Relaxed structures: Hf4CN2

In Hf4CN2, every Hf atom was replaced by Ti or Nb. Each began in the structure of Hf4CN2, and the atoms and the lattice relaxed within its symmetry.

Nb4CN2 (I4/mmm), relaxed in LDA (SIESTA):
{"group": "I4/mmm", "cell": {"a": 4.371, "c": 8.627}, "sites": [["C", "2b", 0, 0, 0.5], ["N", "4d", 0, 0.5, 0.25], ["Nb", "4c", 0, 0.5, 0], ["Nb", "4e", 0, 0, 0.2568]]}

Ti4CN2 (I4/mmm), held on the lattice of Hf4CN2, relaxed in PBEsol (our DFT code):
{"group": "I4/mmm", "cell": {"a": 4.509, "c": 9.165}, "sites": [["C", "2b", 0, 0, 0.5], ["N", "4d", 0, 0.5, 0.25], ["Ti", "4c", 0, 0.5, 0], ["Ti", "4e", 0, 0, 0.2736]]}
